Relaxed structures: Ti2SiGe

The outermost plane of Ge on both faces of a (010) film of Ti2SiGe was replaced by Pd, Pt or Pb. The film has 16 atoms in its cell. They relaxed, at the in-plane lattice that an earlier step gave it.

A (010) film of Ti2SiGe, about 7 Å thick (on the ordered crystal's own axes), relaxed in PBEsol (our DFT code):
16
Lattice="7.5297 -0.0003 0 -0.3696 4.3642 0 0 0 18.4388" pbc="T T F"
Si 1.532 4.143 6.429
Ge 5.296 4.142 6.411
Ti -0.045 1.875 6.499
Ti 3.478 2.047 6.499
Si 5.481 1.96 8.166
Ge 1.716 1.961 8.36
Ti -0.284 4.118 8.373
Ti 3.347 4.167 8.373
Ti 3.666 1.936 10.066
Ti 7.297 1.985 10.066
Ge 5.296 4.142 10.078
Si 1.532 4.143 10.272
Ti 3.535 4.056 11.939
Ti 7.058 4.229 11.939
Ge 1.716 1.961 12.028
Si 5.481 1.96 12.01

A (010) film of Ti2SiGe, about 7 Å thick (on the ordered crystal's own axes), relaxed in r2SCAN (our DFT code):
16
Lattice="7.5297 -0.0003 0 -0.3696 4.3642 0 0 0 18.4388" pbc="T T F"
Si 1.532 4.143 6.38
Ge 5.296 4.142 6.361
Ti -0.025 1.85 6.462
Ti 3.457 2.071 6.462
Si 5.481 1.96 8.143
Ge 1.716 1.961 8.36
Ti -0.284 4.113 8.352
Ti 3.347 4.172 8.352
Ti 3.666 1.931 10.087
Ti 7.297 1.99 10.087
Ge 5.296 4.142 10.079
Si 1.532 4.143 10.296
Ti 3.555 4.032 11.977
Ti 7.038 4.253 11.977
Ge 1.716 1.961 12.077
Si 5.481 1.96 12.059

A (010) film of Ti2SiGe, about 7 Å thick (on the ordered crystal's own axes), relaxed in rev-vdW-DF2 (CP2K):
16
Lattice="7.5297 -0.0003 0 -0.3696 4.3642 0 0 0 18.4388" pbc="T T F"
Si 1.532 4.143 6.253
Ge 5.296 4.142 6.308
Ti 0.085 1.79 6.449
Ti 3.348 2.131 6.449
Si 5.481 1.96 8.07
Ti -0.234 4.09 8.34
Ti 3.297 4.196 8.34
Ge 1.716 1.961 8.435
Ge 5.296 4.142 10.004
Ti 3.716 1.907 10.099
Ti 7.246 2.014 10.099
Si 1.532 4.143 10.368
Ti 3.665 3.972 11.99
Ti 6.928 4.313 11.99
Ge 1.716 1.961 12.131
Si 5.481 1.96 12.186

A (010) film of Ti2SiGe, about 7 Å thick (on the ordered crystal's own axes), with Pd for the outermost Ge, relaxed in PBEsol (our DFT code):
16
Lattice="7.5297 -0.0003 0 -0.3696 4.3642 0 0 0 18.6166" pbc="T T F"
Si 1.532 4.143 6.275
Ti 0.234 1.907 6.636
Ti 3.199 2.014 6.636
Pd 5.296 4.142 6.816
Si 5.481 1.96 8.008
Ti -0.132 4.091 8.474
Ti 3.195 4.195 8.474
Ge 1.716 1.961 8.666
Ge 5.296 4.142 9.951
Ti 3.818 1.908 10.143
Ti 7.145 2.012 10.143
Si 1.532 4.143 10.609
Pd 1.716 1.961 11.801
Ti 3.814 4.089 11.981
Ti 6.779 4.196 11.981
Si 5.481 1.96 12.342

A (010) film of Ti2SiGe, about 7 Å thick (on the ordered crystal's own axes), with Pd for the outermost Ge, relaxed in r2SCAN (our DFT code):
16
Lattice="7.5297 -0.0003 0 -0.3696 4.3642 0 0 0 18.6166" pbc="T T F"
Si 1.532 4.143 6.219
Ti 0.24 1.909 6.602
Ti 3.193 2.012 6.602
Pd 5.296 4.142 6.765
Si 5.481 1.96 7.972
Ti -0.139 4.092 8.459
Ti 3.202 4.194 8.459
Ge 1.716 1.961 8.645
Ge 5.296 4.142 9.972
Ti 3.811 1.909 10.158
Ti 7.152 2.011 10.158
Si 1.532 4.143 10.644
Pd 1.716 1.961 11.851
Ti 3.82 4.091 12.015
Ti 6.773 4.194 12.015
Si 5.481 1.96 12.398

A (010) film of Ti2SiGe, about 7 Å thick (on the ordered crystal's own axes), with Pd for the outermost Ge, relaxed in rev-vdW-DF2 (CP2K):
16
Lattice="7.5297 -0.0003 0 -0.3696 4.3642 0 0 0 18.6166" pbc="T T F"
Si 1.532 4.143 6.196
Ti 0.205 1.909 6.571
Ti 3.228 2.012 6.571
Pd 5.296 4.142 6.722
Si 5.481 1.96 7.998
Ti -0.15 4.089 8.443
Ti 3.214 4.197 8.443
Ge 1.716 1.961 8.61
Ge 5.296 4.142 10.007
Ti 3.799 1.906 10.174
Ti 7.163 2.014 10.174
Si 1.532 4.143 10.619
Pd 1.716 1.961 11.895
Ti 3.785 4.091 12.045
Ti 6.808 4.194 12.045
Si 5.481 1.96 12.42

A (010) film of Ti2SiGe, about 7 Å thick (on the ordered crystal's own axes), with Pt for the outermost Ge, relaxed in PBEsol (our DFT code):
16
Lattice="7.5297 -0.0003 0 -0.3696 4.3642 0 0 0 18.6166" pbc="T T F"
Si 1.532 4.143 6.317
Ti 0.135 1.922 6.593
Ti 3.298 1.999 6.593
Pt 5.296 4.142 6.85
Si 5.481 1.96 8.066
Ti -0.17 4.098 8.46
Ti 3.233 4.188 8.46
Ge 1.716 1.961 8.555
Ge 5.296 4.142 10.062
Ti 3.78 1.915 10.156
Ti 7.183 2.006 10.156
Si 1.532 4.143 10.551
Pt 1.716 1.961 11.767
Ti 3.715 4.104 12.024
Ti 6.878 4.181 12.024
Si 5.481 1.96 12.3

A (010) film of Ti2SiGe, about 7 Å thick (on the ordered crystal's own axes), with Pt for the outermost Ge, relaxed in r2SCAN (our DFT code):
16
Lattice="7.5297 -0.0003 0 -0.3696 4.3642 0 0 0 18.6166" pbc="T T F"
Si 1.532 4.143 6.23
Ti 0.189 1.909 6.566
Ti 3.244 2.012 6.566
Pt 5.296 4.142 6.828
Si 5.481 1.96 8.009
Ti -0.156 4.094 8.447
Ti 3.219 4.191 8.447
Ge 1.716 1.961 8.576
Ge 5.296 4.142 10.041
Ti 3.794 1.912 10.17
Ti 7.169 2.009 10.17
Si 1.532 4.143 10.607
Pt 1.716 1.961 11.789
Ti 3.769 4.091 12.051
Ti 6.824 4.194 12.051
Si 5.481 1.96 12.386

A (010) film of Ti2SiGe, about 7 Å thick (on the ordered crystal's own axes), with Pt for the outermost Ge, relaxed in rev-vdW-DF2 (CP2K):
16
Lattice="7.5297 -0.0003 0 -0.3696 4.3642 0 0 0 18.6166" pbc="T T F"
Si 1.532 4.143 6.261
Ti 0.058 1.946 6.526
Ti 3.375 1.975 6.526
Pt 5.296 4.142 6.772
Si 5.481 1.96 8.092
Ti -0.196 4.102 8.431
Ti 3.259 4.183 8.431
Ge 1.716 1.961 8.471
Ge 5.296 4.142 10.146
Ti 3.754 1.92 10.186
Ti 7.209 2.001 10.186
Si 1.532 4.143 10.524
Pt 1.716 1.961 11.845
Ti 3.638 4.128 12.09
Ti 6.955 4.157 12.09
Si 5.481 1.96 12.356

A (010) film of Ti2SiGe, about 7 Å thick (on the ordered crystal's own axes), with Pb for the outermost Ge, relaxed in PBEsol (our DFT code):
16
Lattice="7.5297 -0.0003 0 -0.3696 4.3642 0 0 0 18.6166" pbc="T T F"
Pb 5.296 4.142 6.084
Si 1.532 4.143 6.349
Ti 0.22 1.891 6.634
Ti 3.213 2.03 6.634
Si 5.481 1.96 8.11
Ti -0.151 4.096 8.466
Ti 3.214 4.189 8.466
Ge 1.716 1.961 8.674
Ge 5.296 4.142 9.943
Ti 3.799 1.914 10.151
Ti 7.164 2.007 10.151
Si 1.532 4.143 10.507
Ti 3.8 4.073 11.983
Ti 6.793 4.212 11.983
Si 5.481 1.96 12.267
Pb 1.716 1.961 12.532

A (010) film of Ti2SiGe, about 7 Å thick (on the ordered crystal's own axes), with Pb for the outermost Ge, relaxed in r2SCAN (our DFT code):
16
Lattice="7.5297 -0.0003 0 -0.3696 4.3642 0 0 0 18.6166" pbc="T T F"
Pb 5.296 4.142 6.021
Si 1.532 4.143 6.309
Ti 0.218 1.882 6.595
Ti 3.215 2.039 6.595
Si 5.481 1.96 8.089
Ti -0.163 4.094 8.446
Ti 3.226 4.191 8.446
Ge 1.716 1.961 8.651
Ge 5.296 4.142 9.966
Ti 3.787 1.912 10.171
Ti 7.176 2.009 10.171
Si 1.532 4.143 10.528
Ti 3.798 4.064 12.021
Ti 6.795 4.221 12.021
Si 5.481 1.96 12.308
Pb 1.716 1.961 12.596

A (010) film of Ti2SiGe, about 7 Å thick (on the ordered crystal's own axes), with Pb for the outermost Ge, relaxed in rev-vdW-DF2 (CP2K):
16
Lattice="7.5297 -0.0003 0 -0.3696 4.3642 0 0 0 18.6166" pbc="T T F"
Pb 5.296 4.142 5.91
Si 1.532 4.143 6.255
Ti 0.219 1.889 6.589
Ti 3.214 2.032 6.589
Si 5.481 1.96 8.079
Ti -0.156 4.091 8.435
Ti 3.22 4.195 8.435
Ge 1.716 1.961 8.662
Ge 5.296 4.142 9.955
Ti 3.793 1.909 10.182
Ti 7.169 2.012 10.182
Si 1.532 4.143 10.538
Ti 3.799 4.071 12.028
Ti 6.794 4.214 12.028
Si 5.481 1.96 12.361
Pb 1.716 1.961 12.707
